Relaxed structures: CsRbPdSe2

Films of CsRbPdSe2 with (100) faces were cut to different thicknesses. Each has the bulk's composition, and bare surfaces. Indices refer to the conventional cell of the ordered crystal (Imm2). The in-plane lattice was held at the bulk's, and all atoms relaxed.

The (100) surface of CsRbPdSe2 (Imm2), 3.8 Å film, relaxed in r2SCAN:
10
Lattice="10.446 0 0 0 7.8089 0 0 0 14.9092" pbc="T T F"
Cs 5.806 3.904 5.899
Pd 3.091 0 6.078
Rb 0.653 3.904 6.385
Se 3.227 1.877 7.4
Se 3.227 5.932 7.4
Se 8.45 2.027 7.51
Se 8.45 5.782 7.51
Rb 5.876 0 8.524
Pd 8.314 3.904 8.831
Cs 0.583 0 9.01

The (100) surface of CsRbPdSe2 (Imm2), 3.8 Å film, relaxed in PBEsol:
10
Lattice="10.32 0 0 0 7.6156 0 0 0 14.9092" pbc="T T F"
Cs 5.757 3.808 5.92
Pd 3.072 0 6.164
Rb 0.612 3.808 6.346
Se 3.185 1.905 7.438
Se 3.185 5.71 7.438
Se 8.345 1.902 7.471
Se 8.345 5.713 7.471
Rb 5.772 0 8.563
Pd 8.232 3.808 8.746
Cs 0.597 0 8.989

The (100) surface of CsRbPdSe2 (Imm2), 7.6 Å film, relaxed in r2SCAN:
20
Lattice="10.446 0 0 0 7.8089 0 0 0 18.7274" pbc="T T F"
Cs 5.215 3.904 5.859
Rb 1.115 3.904 6.247
Se 8.425 2.705 6.688
Se 8.425 5.104 6.688
Pd 3.229 0 6.929
Cs 0.002 0 8.236
Se 3.228 2.011 8.158
Se 3.228 5.798 8.158
Rb 6.356 0 8.308
Pd 8.453 3.904 8.912
Pd 3.23 0 9.816
Rb 1.133 3.904 10.419
Cs 5.225 3.904 10.492
Se 8.451 1.893 10.57
Se 8.451 5.916 10.57
Pd 8.452 3.904 11.799
Se 3.202 1.2 12.039
Se 3.202 6.609 12.039
Rb 6.338 0 12.481
Cs 10.438 0 12.868

The (100) surface of CsRbPdSe2 (Imm2), 7.6 Å film, relaxed in PBEsol:
20
Lattice="10.32 0 0 0 7.6156 0 0 0 18.7274" pbc="T T F"
Cs 5.172 3.808 5.916
Rb 1.094 3.808 6.251
Se 8.324 2.608 6.725
Se 8.324 5.007 6.725
Pd 3.176 0 6.986
Cs 0.017 0 8.24
Se 3.189 2.008 8.19
Se 3.189 5.608 8.19
Rb 6.268 0 8.318
Pd 8.349 3.808 8.904
Pd 3.189 0 9.824
Rb 1.108 3.808 10.409
Se 8.349 1.8 10.537
Cs 5.177 3.808 10.487
Se 8.349 5.816 10.537
Pd 8.336 3.808 11.742
Se 3.164 1.2 12.003
Se 3.164 6.416 12.003
Rb 6.254 0 12.476
Cs 0.012 0 12.811

The (100) surface of CsRbPdSe2 (Imm2), 11.5 Å film, relaxed in r2SCAN:
30
Lattice="10.446 0 0 0 7.8089 0 0 0 22.5457" pbc="T T F"
Cs 5.067 3.904 6.005
Se 8.379 2.713 6.418
Se 8.379 5.096 6.418
Rb 1.118 3.904 6.453
Pd 3.184 0 7.064
Cs 10.414 0 8.17
Rb 6.286 0 8.294
Se 3.185 1.957 8.387
Se 3.185 5.852 8.387
Pd 8.487 3.904 8.622
Pd 3.247 0 10.103
Se 8.542 2.266 10.438
Rb 1.202 3.904 10.441
Cs 5.358 3.904 10.362
Se 8.542 5.543 10.438
Rb 6.425 0 12.104
Se 3.319 1.639 12.108
Se 3.319 6.17 12.108
Cs 0.135 0 12.184
Pd 8.47 3.904 12.443
Pd 3.264 0 13.924
Se 8.408 1.947 14.159
Se 8.408 5.861 14.159
Rb 1.063 3.904 14.252
Cs 5.191 3.904 14.376
Pd 8.407 3.904 15.482
Rb 6.341 0 16.093
Se 3.156 1.191 16.128
Se 3.156 6.618 16.128
Cs 10.29 0 16.54

The (100) surface of CsRbPdSe2 (Imm2), 11.5 Å film, relaxed in PBEsol:
30
Lattice="10.32 0 0 0 7.6156 0 0 0 22.5457" pbc="T T F"
Cs 5.03 3.808 6.072
Se 8.281 2.616 6.463
Rb 1.102 3.808 6.463
Se 8.281 5 6.463
Pd 3.121 0 7.115
Cs 10.292 0 8.22
Rb 6.207 0 8.306
Se 3.152 1.943 8.431
Se 3.152 5.673 8.431
Pd 8.378 3.808 8.636
Pd 3.207 0 10.108
Cs 5.307 3.808 10.379
Se 8.437 2.202 10.461
Rb 1.169 3.808 10.451
Se 8.437 5.414 10.461
Rb 6.329 0 12.095
Se 3.277 1.606 12.085
Se 3.277 6.01 12.085
Cs 0.147 0 12.167
Pd 8.367 3.808 12.437
Pd 3.218 0 13.91
Se 8.312 1.865 14.114
Se 8.312 5.75 14.114
Rb 1.047 3.808 14.239
Cs 5.132 3.808 14.325
Pd 8.281 3.808 15.431
Rb 6.262 0 16.082
Se 3.121 1.192 16.083
Se 3.121 6.424 16.083
Cs 10.19 0 16.474

The (100) surface of CsRbPdSe2 (Imm2), 15.3 Å film, relaxed in r2SCAN:
40
Lattice="10.446 0 0 0 7.8089 0 0 0 26.364" pbc="T T F"
Cs 5 3.904 6.001
Se 8.324 2.715 6.387
Se 8.324 5.094 6.387
Rb 1.071 3.904 6.472
Pd 3.149 0 7.091
Cs 10.385 0 8.134
Rb 6.226 0 8.332
Se 3.135 1.963 8.402
Se 3.135 5.846 8.402
Pd 8.449 3.904 8.591
Pd 3.226 0 10.148
Cs 5.314 3.904 10.32
Se 8.529 2.25 10.402
Se 8.529 5.559 10.402
Rb 1.212 3.904 10.456
Cs 0.119 0 12.212
Rb 6.482 0 12.225
Se 3.328 1.609 12.152
Se 3.328 6.199 12.152
Pd 8.537 3.904 12.324
Pd 3.314 0 14.04
Rb 1.259 3.904 14.139
Se 8.551 2.295 14.212
Cs 5.342 3.904 14.152
Se 8.551 5.514 14.212
Rb 6.435 0 15.908
Cs 0.09 0 16.044
Se 3.306 1.655 15.962
Se 3.306 6.154 15.962
Pd 8.449 3.904 16.216
Pd 3.226 0 17.773
Se 8.358 1.942 17.962
Rb 1.003 3.904 18.032
Se 8.358 5.867 17.962
Cs 5.162 3.904 18.23
Pd 8.372 3.904 19.273
Rb 6.294 0 19.892
Se 3.101 1.189 19.977
Se 3.101 6.62 19.977
Cs 10.223 0 20.363

The (100) surface of CsRbPdSe2 (Imm2), 15.3 Å film, relaxed in PBEsol:
40
Lattice="10.32 0 0 0 7.6156 0 0 0 26.364" pbc="T T F"
Cs 4.981 3.808 6.053
Se 8.228 2.607 6.466
Rb 1.05 3.808 6.46
Se 8.228 5.008 6.466
Pd 3.104 0 7.124
Cs 10.268 0 8.218
Rb 6.169 0 8.351
Se 3.104 1.947 8.427
Se 3.104 5.669 8.427
Pd 8.344 3.808 8.629
Pd 3.182 0 10.138
Cs 5.266 3.808 10.328
Rb 1.171 3.808 10.449
Se 8.426 2.184 10.453
Se 8.426 5.431 10.453
Se 3.276 1.575 12.115
Se 3.276 6.041 12.115
Rb 6.394 0 12.243
Cs 0.102 0 12.259
Pd 8.426 3.808 12.358
Pd 3.266 0 14.006
Rb 1.234 3.808 14.121
Cs 5.262 3.808 14.105
Se 8.436 2.233 14.249
Se 8.436 5.383 14.249
Rb 6.331 0 15.915
Se 3.266 1.623 15.911
Se 3.266 5.992 15.911
Cs 0.106 0 16.036
Pd 8.342 3.808 16.226
Pd 3.184 0 17.735
Se 8.264 1.861 17.937
Se 8.264 5.755 17.937
Rb 1.009 3.808 18.013
Cs 5.108 3.808 18.146
Pd 8.264 3.808 19.241
Rb 6.21 0 19.904
Se 3.068 1.201 19.898
Se 3.068 6.415 19.898
Cs 10.141 0 20.311
